Cu2ScInS4 (P2221)

This crystal was derived from AgInS2 (I-42d) by making a 2 + 2 superlattice of In and Sc (001) planes, then replacing Ag by Cu.

How was it computed?
The geometry is from HSE06 (VASP, 520 eV cutoff) under symmetry constraints. Values from r2SCAN (VASP) and the machine-learned potential MACE-MPA-0 follow a separate relaxation.

Computing times, on virtual CPUs of a shared Intel Xeon server
Method | k-points | One run
HSE06 (VASP) | 3×3×1 | 7.3 min on 12 CPUs
r2SCAN (VASP) | 5×5×2 | 4.5 min on 8 CPUs
sX-LDA (VASP) | 3×3×1 | 9 min on 8 CPUs
MACE-MPA-0 | n/a | under 1 s on 1 CPU
One run is the wall time to compute the 16-atom cell from scratch, at fixed geometry with those k-points, plus any analysis of its bands, orbitals and charges, which differs between methods. Semilocal runs correct the energies, forces and stresses of HSE06 (VASP) for a coarse k-mesh, and a single run's time leaves them out.

The formation energy's elemental references include the S8 molecule. The HSE06 k-mesh is coarse, which can put its gap about 0.1 eV off.

Where are the atoms?
The crystal is orthorhombic (P2221). Its primitive cell in fractional coordinates:
a, b, c = 5.521, 5.514, 11.236 Å; α, β, γ = 90°, 90°, 90°
S 0.737 0.75 0.625
S 0.2268 0.25 0.125
S 0.7496 0.2319 0.8746
S 0.2504 0.7319 0.3754
S 0.263 0.25 0.625
S 0.7732 0.75 0.125
S 0.2504 0.7681 0.8746
S 0.7496 0.2681 0.3754
Cu 0.5 0 0.7482
Cu 0 0.5 0.2523
Cu 0 0 0.9977
Cu 0.5 0.5 0.5018
Sc 0 0.5 0.7507
Sc 0 0 0.4993
In 0.5 0 0.2489
In 0.5 0.5 0.0011

Sc has 4 S at 2.45 to 2.46 Å; In has 4 S at 2.47 Å; Cu has 4 S at 2.34 to 2.36 Å.

What does the calculation predict?
Property | HSE06 | r2SCAN | MACE-MPA-0
Band gap (eV) | 2.15 | 1.21 | n/a
Formation energy (eV/atom) | −0.978 | −0.997 | −0.814
Volume per atom (Å³) | 21.38 | 21.06 | 21.68
Bulk modulus (GPa) | n/a | n/a | 64
Harmonic-mean electron mass (m_e) | n/a | 0.331 | n/a

In HSE06 the gap is nearly direct; the conduction edge is mainly In s, S s and Sc d.

What is known of its stability?
At 0 K, MACE-MPA-0 finds no imaginary vibration in a supercell of 64 atoms.